Computed properties of YScIn2N4 (R3m)

The starting structure is that of ScN (Fm-3m), with 1/2 of the Sc replaced by In and 1/4 of the Sc replaced by Y in one ordered arrangement.

Method
The geometry is from PBEsol (VASP, 520 eV cutoff) under symmetry constraints. Values from the machine-learned potential PET-OMat-S follow a separate relaxation.

Computing times, on virtual CPUs of a shared server
Method | k-points | One run
PBEsol (VASP) | 9×9×9 | 98 s on 2 CPUs
SCAN (VASP) | 9×9×9 | 4.3 min on 2 CPUs
PET-OMat-S | n/a | under 1 s on 1 CPU
One run is the wall time to compute the 8-atom cell from scratch, at fixed geometry with those k-points, plus any analysis of its bands, orbitals and charges, which differs between methods.

Structure
The crystal is trigonal (R3m). Its primitive cell in extended XYZ format, in Å:
8
Lattice="-3.3135 0 0 -1.6568 2.8696 0 0 1.9131 -10.6396" pbc="T T T"
N -1.657 0.957 -1.286
N -1.657 2.87 -3.966
N -3.314 1.913 -6.753
N -3.314 3.826 -9.238
Sc -1.657 2.87 -8.046
Y -3.314 3.826 -5.344
In -3.314 1.913 -10.6
In -3.314 1.913 -2.644

Y has 6 N at 2.36 to 2.38 Å; Sc has 6 N at 2.25 to 2.31 Å; In has 6 N at 2.33 to 2.35 Å.

Properties
Method | Formation energy (eV/atom) | Bulk modulus (GPa) | Shear modulus (GPa)
PBEsol | −0.904 | 183 | 108
PET-OMat-S | −0.789 | 161 | 95

Stability
At 0 K, PBEsol finds no imaginary vibration at the zone centre.